Relaxed structures: SrNiF6

In SrNiF6, every F atom was replaced by Cl or Br. Each began in the structure of SrNiF6, and the atoms and the lattice relaxed within its symmetry.

SrNiF6 (R-3), relaxed in HSE06 (VASP):
{"group": "R-3", "cell": {"a": 5.259, "c": 14.392}, "sites": [["F", "18f", 0.0328, 0.2888, 0.4286], ["Ni", "3b", 0, 0, 0.5], ["Sr", "3a", 0, 0, 0]]}

SrNiF6 (R-3), relaxed in PBEsol (VASP):
{"group": "R-3", "cell": {"a": 5.119, "c": 14.228}, "sites": [["F", "18f", 0.0255, 0.4175, 0.0937], ["Ni", "3b", 0, 0, 0.5], ["Sr", "3a", 0, 0, 0]]}

SrNiF6 (R-3), relaxed in r2SCAN (VASP):
{"group": "R-3", "cell": {"a": 5.092, "c": 14.206}, "sites": [["F", "18f", 0.0215, 0.4228, 0.0938], ["Ni", "3b", 0, 0, 0.5], ["Sr", "3a", 0, 0, 0]]}

SrNiF6 (R-3), relaxed in SCAN+rVV10 (VASP):
{"group": "R-3", "cell": {"a": 5.033, "c": 14.045}, "sites": [["F", "18f", 0.0162, 0.5897, 0.0933], ["Ni", "3b", 0, 0, 0.5], ["Sr", "3a", 0, 0, 0]]}

SrNiF6 (R-3), relaxed in LDA+U (SIESTA):
{"group": "R-3", "cell": {"a": 4.887, "c": 13.678}, "sites": [["F", "18f", 0.0037, 0.5706, 0.0918], ["Ni", "3b", 0, 0, 0.5], ["Sr", "3a", 0, 0, 0]]}

SrNiCl6 (R-3), relaxed in PBEsol (VASP):
{"group": "R-3", "cell": {"a": 6.113, "c": 17.336}, "sites": [["Cl", "18f", 0.0095, 0.5992, 0.0932], ["Ni", "3b", 0, 0, 0.5], ["Sr", "3a", 0, 0, 0]]}

SrNiCl6 (R-3), relaxed in r2SCAN (VASP):
{"group": "R-3", "cell": {"a": 6.218, "c": 17.493}, "sites": [["Cl", "18f", 0.0148, 0.6066, 0.0934], ["Ni", "3b", 0, 0, 0.5], ["Sr", "3a", 0, 0, 0]]}

SrNiCl6 (R-3), relaxed in SCAN+rVV10 (VASP):
{"group": "R-3", "cell": {"a": 6.151, "c": 17.364}, "sites": [["Cl", "18f", 0.0111, 0.4084, 0.0932], ["Ni", "3b", 0, 0, 0.5], ["Sr", "3a", 0, 0, 0]]}

SrNiCl6 (R-3), relaxed in LDA+U (SIESTA):
{"group": "R-3", "cell": {"a": 5.975, "c": 16.747}, "sites": [["Cl", "18f", 0.0014, 0.5857, 0.9079], ["Ni", "3b", 0, 0, 0.5], ["Sr", "3a", 0, 0, 0]]}

SrNiBr6 (R-3), relaxed in HSE06 (VASP):
{"group": "R-3", "cell": {"a": 6.675, "c": 18.594}, "sites": [["Br", "18f", 0.0193, 0.6162, 0.0932], ["Ni", "3b", 0, 0, 0.5], ["Sr", "3a", 0, 0, 0]]}

SrNiBr6 (R-3), relaxed in PBEsol (VASP):
{"group": "R-3", "cell": {"a": 6.424, "c": 18.621}, "sites": [["Br", "18f", 0.002, 0.4036, 0.0932], ["Ni", "3b", 0, 0, 0.5], ["Sr", "3a", 0, 0, 0]]}

SrNiBr6 (R-3), relaxed in r2SCAN (VASP):
{"group": "R-3", "cell": {"a": 6.576, "c": 18.745}, "sites": [["Br", "18f", 0.0099, 0.4016, 0.093], ["Ni", "3b", 0, 0, 0.5], ["Sr", "3a", 0, 0, 0]]}

SrNiBr6 (R-3), relaxed in SCAN+rVV10 (VASP):
{"group": "R-3", "cell": {"a": 6.513, "c": 18.554}, "sites": [["Br", "18f", 0.0067, 0.4016, 0.0928], ["Ni", "3b", 0, 0, 0.5], ["Sr", "3a", 0, 0, 0]]}
